Relaxed structures: In2Cu2Sn

Films of In2Cu2Sn with (001) faces were cut to different thicknesses. Each has the bulk's composition, and bare surfaces. Indices refer to the conventional cell of the ordered crystal (C2/c). The in-plane lattice was held at the bulk's, and all atoms relaxed.

In2Cu2Sn (C2/c), relaxed in r2SCAN:
{"group": "C2/c", "cell": {"a": 11.438, "b": 6.139, "c": 6.698, "beta": 120.96}, "sites": [["Cu", "8f", 0.0551, 0.1839, 0.471], ["In", "8f", 0.2109, 0.1175, 0.2663], ["Sn", "4e", 0, 0.4185, 0.75]]}

The (001) surface of In2Cu2Sn (C2/c), 5.7 Å film, relaxed in PBEsol:
10
Lattice="6.0179 0 0 -3.0089 5.6958 0 0 0 18.3638" pbc="T T F"
Sn 2.796 0.384 7.162
Cu 0.157 0.638 7.816
In 0.055 3.247 7.851
In 3.051 3.805 8.005
Cu 4.246 1.615 9.011
Cu 1.772 1.776 9.353
In -0.042 5.282 10.359
In -0.055 0.143 10.513
Cu -0.157 2.753 10.548
Sn 3.222 3.007 11.202

The (001) surface of In2Cu2Sn (C2/c), 5.7 Å film, relaxed in r2SCAN:
10
Lattice="6.1381 0 0 -3.0691 5.7198 0 0 0 18.3638" pbc="T T F"
Sn 2.809 0.373 7.172
Cu 0.186 0.638 7.833
In 0.067 3.261 7.868
In 3.124 3.802 7.982
Cu 4.327 1.607 8.989
Cu 1.811 1.797 9.375
In -0.055 5.323 10.381
In -0.067 0.143 10.496
Cu -0.186 2.767 10.531
Sn 3.329 3.032 11.191

The (001) surface of In2Cu2Sn (C2/c), 8.6 Å film, relaxed in PBEsol:
15
Lattice="6.0179 0 0 -3.0089 5.6958 0 0 0 21.2337" pbc="T T F"
Cu 1.357 0.899 6.769
In 0.731 3.314 7.66
In 3.653 4.214 7.689
Sn 3.728 0.656 7.754
Cu 0.873 1.031 9.084
Cu -1.19 2.417 9.372
In -0.772 4.908 10.354
Sn 2.411 2.543 10.617
In 5.246 0.178 10.88
Cu -1.19 2.669 11.862
Cu 0.873 4.055 12.15
In 3.653 0.872 13.545
Sn -2.289 4.429 13.48
In 0.731 1.772 13.574
Cu 1.357 4.186 14.465
